Relaxed structures: ZrGe2N4

The amount of In in ZrGe2N4 was varied, by putting it in place of one Zr atom in cells of 42 and 28 atoms. In each cell the atoms and the lattice relaxed.

ZrGe2N4 (Cc), relaxed in PBEsol:
{"group": "Cc", "cell": {"a": 6.42, "b": 9.952, "c": 5.875, "beta": 118.59}, "sites": [["Ge", "4a", 0.0863, 0.3053, 0.1646], ["Ge", "4a", 0.2322, 0.3964, 0.7546], ["N", "4a", 0.2485, 0.2678, 0.9905], ["N", "4a", 0.2624, 0.2668, 0.5298], ["N", "4a", 0.4767, 0.016, 0.6297], ["N", "4a", 0.4923, 0.4994, 0.9077], ["Zr", "4a", 0.2016, 0.0806, 0.7731]]}

ZrGe2N4 (Cc), relaxed in r2SCAN:
{"group": "Cc", "cell": {"a": 6.445, "b": 9.978, "c": 5.889, "beta": 118.57}, "sites": [["Ge", "4a", 0.0843, 0.3059, 0.1635], ["Ge", "4a", 0.2335, 0.3963, 0.7552], ["N", "4a", 0.2428, 0.2689, 0.9875], ["N", "4a", 0.263, 0.2684, 0.5286], ["N", "4a", 0.4802, 0.0157, 0.6312], ["N", "4a", 0.4944, 0.4965, 0.9079], ["Zr", "4a", 0.2019, 0.0806, 0.7761]]}

ZrGe2N4 (Cc), relaxed in r2SCAN+D3(BJ):
{"group": "Cc", "cell": {"a": 6.418, "b": 9.942, "c": 5.873, "beta": 118.61}, "sites": [["Ge", "4a", 0.085, 0.3058, 0.1638], ["Ge", "4a", 0.2328, 0.3963, 0.7548], ["N", "4a", 0.2462, 0.2691, 0.9901], ["N", "4a", 0.2628, 0.2681, 0.5286], ["N", "4a", 0.4791, 0.0157, 0.6307], ["N", "4a", 0.4929, 0.4978, 0.9075], ["Zr", "4a", 0.2012, 0.0809, 0.7746]]}

ZrGe2N4 (Cc), relaxed in r2SCAN0:
{"group": "Cc", "cell": {"a": 6.398, "b": 9.91, "c": 5.856, "beta": 118.59}, "sites": [["Ge", "4a", 0.0843, 0.3061, 0.1639], ["Ge", "4a", 0.2335, 0.396, 0.7551], ["N", "4a", 0.2425, 0.2695, 0.988], ["N", "4a", 0.2634, 0.269, 0.5283], ["N", "4a", 0.4809, 0.0155, 0.6313], ["N", "4a", 0.4943, 0.4962, 0.9076], ["Zr", "4a", 0.2011, 0.0808, 0.7758]]}

In substituting for Zr in ZrGe2N4 (Cc), 16.7% In, spin-polarized, relaxed in HSE06:
42
Lattice="-0.1861 -4.9945 5.1918 -0.2085 4.9682 5.1658 -9.5021 0.0339 -4.7615" pbc="T T T"
N -8.06 0.201 -2.145
N -9.305 -2.525 -1.669
Zr -7.579 -1.641 -1.209
Ge -7.345 1.467 -1.022
Ge -4.781 -0.571 -0.627
N -8.604 2.665 -0.324
N -6.482 0.155 0.123
N -3.238 -0.19 0.231
N -9.65 -4.732 0.295
N -4.602 2.52 0.651
N -7.941 -2.396 0.75
Zr -2.879 1.693 1.272
In -6.089 -3.305 1.402
Ge -2.573 -1.453 1.402
Zr -9.323 1.726 1.531
Ge -5.801 3.539 1.492
Ge -9.135 -1.385 1.671
Ge -0.083 0.556 1.756
Ge -6.515 0.552 2.005
N -3.772 -2.645 2.121
N -7.08 2.34 2.161
N -1.713 -0.18 2.53
N -4.911 4.748 2.661
N -8.174 -0.177 2.781
N -4.97 0.183 2.857
N -3.075 2.419 3.206
N -6.317 -2.54 3.336
Zr -1.368 3.289 3.796
Ge -1.069 -3.528 3.912
Zr -4.598 -1.699 3.923
Ge -4.33 1.446 4.039
Ge -1.803 -0.544 4.418
N -2.315 -2.336 4.618
Ge -8.214 -0.556 4.683
N -5.589 2.641 4.69
N -3.446 0.185 5.18
N -0.279 -0.149 5.29
N -6.645 -0.204 5.506
N -1.527 2.565 5.727
N -0.827 -2.653 7.126
Ge -3.492 0.548 7.078
N -1.937 0.159 7.934

In substituting for Zr in ZrGe2N4 (Cc), 16.7% In, spin-polarized, relaxed in PBEsol:
42
Lattice="-0.1934 -4.9962 5.1854 -0.1994 4.9637 5.154 -9.4895 0.0208 -4.7545" pbc="T T T"
N -8.02 0.176 -2.162
N -9.341 -2.496 -1.672
Zr -7.571 -1.655 -1.143
Ge -7.346 1.46 -1.024
Ge -4.764 -0.562 -0.63
N -8.607 2.658 -0.314
N -6.473 0.147 0.115
N -3.197 -0.185 0.206
N -7.957 -2.495 0.73
N -4.609 2.484 0.661
Zr -2.853 1.686 1.292
In -6.097 -3.304 1.41
Ge -2.582 -1.462 1.405
Zr -9.288 1.691 1.543
Ge -5.809 3.524 1.501
Ge -9.09 -1.439 1.655
Ge -0.067 0.555 1.739
Ge -6.495 0.54 2.001
N -3.798 -2.649 2.131
N -7.093 2.325 2.177
N -1.721 -0.163 2.519
N -4.91 4.761 2.646
N -8.176 -0.167 2.771
N -4.923 0.17 2.825
N -3.075 2.448 3.208
N -6.335 -2.503 3.343
Zr -1.337 3.292 3.807
Ge -1.092 -3.53 3.908
Zr -4.577 -1.69 3.949
Ge -4.322 1.445 4.031
Ge -1.778 -0.545 4.406
N -2.344 -2.333 4.618
Ge -8.193 -0.562 4.67
N -5.586 2.641 4.675
N -0.191 -4.812 5.035
N -0.223 -0.166 5.248
N -3.446 0.162 5.164
N -6.587 -0.219 5.455
N -1.535 2.514 5.727
N -0.847 -2.658 7.123
Ge -3.482 0.537 7.06
N -1.91 0.143 7.893

In substituting for Zr in ZrGe2N4 (Cc), 16.7% In, spin-polarized, relaxed in r2SCAN:
42
Lattice="-0.1868 -5.004 5.1994 -0.2077 4.9823 5.1778 -9.5239 0.0303 -4.7714" pbc="T T T"
N -8.072 0.204 -2.156
N -9.336 -2.528 -1.671
Zr -7.596 -1.646 -1.198
Ge -7.366 1.473 -1.026
Ge -4.79 -0.572 -0.628
N -8.626 2.672 -0.323
N -6.496 0.158 0.124
N -3.239 -0.194 0.223
N -9.681 -4.752 0.292
N -7.958 -2.419 0.749
N -4.617 2.524 0.658
Zr -2.883 1.694 1.279
In -6.103 -3.316 1.407
Ge -2.581 -1.459 1.404
Zr -9.342 1.721 1.538
Ge -5.819 3.544 1.498
Ge -9.142 -1.402 1.667
Ge -0.081 0.56 1.76
Ge -6.528 0.556 2.011
N -3.788 -2.65 2.121
N -7.099 2.344 2.17
N -1.72 -0.178 2.535
N -4.926 4.765 2.665
N -8.197 -0.174 2.785
N -4.972 0.192 2.854
N -3.084 2.432 3.216
N -6.338 -2.537 3.344
Zr -1.365 3.302 3.807
Ge -1.076 -3.533 3.92
Zr -4.606 -1.696 3.933
Ge -4.337 1.454 4.047
Ge -1.802 -0.545 4.427
N -2.326 -2.339 4.624
Ge -8.231 -0.556 4.693
N -5.6 2.65 4.699
N -3.453 0.186 5.19
N -0.268 -0.158 5.291
N -6.65 -0.207 5.504
N -1.535 2.566 5.743
N -0.829 -2.657 7.137
Ge -3.498 0.554 7.091
N -1.936 0.169 7.941

In substituting for Zr in ZrGe2N4 (Cc), 16.7% In, spin-polarized, relaxed in r2SCAN+D3(BJ):
42
Lattice="-0.1836 -4.9856 5.1829 -0.2025 4.9636 5.1611 -9.4863 0.0285 -4.7625" pbc="T T T"
N -8.027 0.201 -2.166
N -9.307 -2.508 -1.67
Zr -7.565 -1.64 -1.188
Ge -7.338 1.468 -1.026
Ge -4.768 -0.567 -0.631
N -8.595 2.662 -0.325
N -6.469 0.156 0.119
N -3.211 -0.195 0.205
N -9.643 -4.74 0.284
N -7.931 -2.434 0.746
N -4.605 2.501 0.655
Zr -2.869 1.685 1.282
In -6.073 -3.307 1.406
Ge -2.574 -1.455 1.399
Zr -9.299 1.709 1.535
Ge -5.797 3.531 1.491
Ge -9.101 -1.402 1.658
Ge -0.076 0.556 1.753
Ge -6.495 0.552 1.999
N -3.779 -2.643 2.114
N -7.073 2.335 2.162
N -1.714 -0.175 2.525
N -4.906 4.752 2.653
N -8.162 -0.171 2.771
N -4.933 0.193 2.827
N -3.076 2.436 3.207
N -6.319 -2.512 3.33
Zr -1.353 3.293 3.802
Ge -1.074 -3.52 3.908
Zr -4.583 -1.687 3.927
Ge -4.319 1.449 4.034
Ge -1.787 -0.544 4.41
N -2.321 -2.33 4.61
Ge -8.189 -0.553 4.67
N -5.578 2.64 4.684
N -3.437 0.182 5.171
N -0.247 -0.162 5.259
N -6.604 -0.207 5.468
N -1.532 2.542 5.727
N -0.827 -2.649 7.116
Ge -3.475 0.55 7.064
N -1.908 0.169 7.899

In substituting for Zr in ZrGe2N4 (Cc), 16.7% In, spin-polarized, relaxed in r2SCAN0:
42
Lattice="-0.1808 -4.9724 5.1725 -0.2048 4.9472 5.1474 -9.4615 0.0349 -4.7509" pbc="T T T"
N -8.026 0.209 -2.147
N -9.263 -2.514 -1.667
Zr -7.547 -1.63 -1.208
Ge -7.312 1.463 -1.025
Ge -4.761 -0.57 -0.629
N -8.561 2.656 -0.33
N -6.453 0.159 0.12
N -3.223 -0.199 0.22
N -9.601 -4.703 0.289
N -4.583 2.513 0.647
N -7.899 -2.382 0.758
Zr -2.87 1.681 1.267
In -6.052 -3.295 1.395
Ge -2.561 -1.448 1.394
Zr -9.283 1.716 1.521
Ge -5.774 3.526 1.482
Ge -9.094 -1.376 1.663
Ge -0.084 0.554 1.751
Ge -6.485 0.555 1.992
N -3.752 -2.634 2.105
N -7.042 2.334 2.148
N -1.704 -0.185 2.521
N -4.885 4.724 2.649
N -8.134 -0.179 2.768
N -4.946 0.195 2.837
N -3.063 2.409 3.196
N -6.285 -2.533 3.317
Zr -1.363 3.28 3.784
Ge -1.059 -3.511 3.897
Zr -4.577 -1.688 3.903
Ge -4.308 1.441 4.024
Ge -1.792 -0.545 4.4
N -2.298 -2.328 4.596
Ge -8.174 -0.553 4.662
N -5.557 2.629 4.675
N -3.424 0.19 5.16
N -0.274 -0.16 5.264
N -6.614 -0.203 5.482
N -1.52 2.554 5.707
Ge -3.47 0.548 7.049
N -0.816 -2.642 7.098
N -1.919 0.17 7.895

In substituting for Zr in ZrGe2N4 (Cc), 25% In, spin-polarized, relaxed in HSE06:
28
Lattice="-6.4828 0.0209 0.2811 -0.1828 -5.0052 5.2076 -0.2166 4.9652 5.168" pbc="T T T"
Ge -0.092 0.555 1.765
N -1.682 -0.241 2.549
N -5.042 0.174 2.905
N -3.096 2.417 3.209
N -6.276 -2.567 3.381
Zr -4.56 -1.667 3.831
Zr -1.392 3.283 3.787
Ge -1.072 -3.542 3.927
Ge -4.336 1.444 4.03
Ge -1.781 -0.579 4.427
N -2.334 -2.35 4.575
N -5.584 2.65 4.74
N -3.468 0.135 5.184
N -0.273 -0.171 5.317
N -6.632 -4.757 5.354
N -3.442 4.776 5.367
N -1.555 2.534 5.722
N -4.889 -2.402 5.796
In -3.063 -3.32 6.461
Ge -2.791 3.523 6.546
Zr -6.318 1.701 6.579
Ge -6.082 -1.415 6.741
Ge -3.493 0.53 7.072
N -0.754 -2.667 7.177
N -4.056 2.316 7.212
N -5.138 -0.201 7.85
N -1.95 0.155 7.934
Ge -5.2 -0.581 9.754

In substituting for Zr in ZrGe2N4 (Cc), 25% In, spin-polarized, relaxed in PBEsol:
28
Lattice="-6.4701 0.0033 0.2796 -0.195 -5.01 5.2042 -0.2023 4.9549 5.1511" pbc="T T T"
Ge -0.082 0.556 1.752
N -1.692 -0.224 2.537
N -5.005 0.146 2.878
N -3.107 2.455 3.219
N -6.305 -2.544 3.37
Zr -1.358 3.294 3.809
Ge -1.089 -3.544 3.923
Zr -4.549 -1.682 3.892
Ge -4.339 1.433 4.018
Ge -1.758 -0.578 4.415
N -2.354 -2.347 4.564
N -5.59 2.642 4.737
N -0.194 -4.82 5.057
N -3.459 0.124 5.163
N -0.214 -0.19 5.272
N -3.369 4.754 5.308
N -1.561 2.48 5.723
N -4.908 -2.509 5.772
In -3.069 -3.325 6.467
Ge -2.794 3.499 6.542
Zr -6.276 1.658 6.58
Ge -6.047 -1.477 6.718
Ge -3.473 0.51 7.052
N -0.786 -2.672 7.181
N -4.068 2.294 7.213
N -5.141 -0.201 7.829
N -1.909 0.132 7.887
Ge -5.177 -0.594 9.73

In substituting for Zr in ZrGe2N4 (Cc), 25% In, spin-polarized, relaxed in r2SCAN:
28
Lattice="-6.4948 0.0193 0.2808 -0.184 -5.0116 5.2128 -0.215 4.9797 5.1809" pbc="T T T"
Ge -0.089 0.561 1.768
N -1.691 -0.233 2.55
N -5.044 0.181 2.903
N -3.107 2.435 3.222
N -6.297 -2.563 3.387
Zr -1.389 3.299 3.801
Ge -1.078 -3.544 3.932
Zr -4.567 -1.668 3.851
Ge -4.348 1.454 4.037
Ge -1.78 -0.578 4.434
N -2.343 -2.351 4.58
N -5.598 2.66 4.75
N -3.472 0.143 5.193
N -0.259 -0.176 5.314
N -6.652 -4.771 5.359
N -3.436 4.784 5.367
N -1.562 2.538 5.74
N -4.898 -2.421 5.805
In -3.067 -3.328 6.477
Zr -6.326 1.7 6.596
Ge -2.798 3.532 6.562
Ge -6.084 -1.427 6.745
Ge -3.496 0.538 7.085
N -0.763 -2.667 7.185
N -4.066 2.325 7.23
N -5.152 -0.193 7.861
N -1.943 0.168 7.938
Ge -5.207 -0.574 9.771

In substituting for Zr in ZrGe2N4 (Cc), 25% In, spin-polarized, relaxed in r2SCAN+D3(BJ):
28
Lattice="-6.4662 0.0173 0.2767 -0.1821 -4.994 5.197 -0.21 4.9601 5.1634" pbc="T T T"
Ge -0.085 0.556 1.76
N -1.685 -0.229 2.54
N -5.009 0.179 2.88
N -3.1 2.44 3.211
N -6.276 -2.545 3.377
Zr -4.544 -1.662 3.849
Zr -1.377 3.289 3.797
Ge -1.077 -3.532 3.922
Ge -4.33 1.449 4.023
Ge -1.767 -0.574 4.418
N -2.338 -2.341 4.566
N -5.577 2.65 4.733
N -3.456 0.141 5.174
N -6.625 -4.76 5.338
N -0.24 -0.181 5.282
N -3.402 4.765 5.334
N -1.56 2.513 5.724
N -4.88 -2.437 5.789
In -3.047 -3.319 6.463
Ge -2.786 3.517 6.541
Zr -6.292 1.686 6.581
Ge -6.054 -1.428 6.722
Ge -3.474 0.533 7.058
N -0.764 -2.659 7.163
N -4.051 2.314 7.206
N -5.129 -0.191 7.833
N -1.917 0.168 7.897
Ge -5.176 -0.573 9.735

In substituting for Zr in ZrGe2N4 (Cc), 25% In, spin-polarized, relaxed in r2SCAN0:
28
Lattice="-6.4509 0.022 0.2763 -0.178 -4.9813 5.1879 -0.2134 4.944 5.1506" pbc="T T T"
Ge -0.091 0.552 1.758
N -1.673 -0.241 2.539
N -5.016 0.182 2.887
N -3.081 2.405 3.194
N -6.243 -2.555 3.369
Zr -4.537 -1.656 3.816
Zr -1.388 3.272 3.773
Ge -1.064 -3.524 3.912
Ge -4.312 1.44 4.013
Ge -1.771 -0.578 4.409
N -2.317 -2.34 4.559
N -5.55 2.639 4.718
N -3.447 0.141 5.165
N -6.592 -4.727 5.331
N -0.267 -0.18 5.291
N -3.427 4.753 5.347
N -1.549 2.525 5.703
N -4.855 -2.388 5.789
In -3.034 -3.31 6.439
Ge -2.775 3.51 6.521
Zr -6.287 1.692 6.555
Ge -6.052 -1.405 6.716
Ge -3.473 0.533 7.042
N -0.746 -2.655 7.144
N -4.03 2.309 7.183
N -5.108 -0.203 7.821
N -1.936 0.168 7.898
Ge -5.17 -0.576 9.716
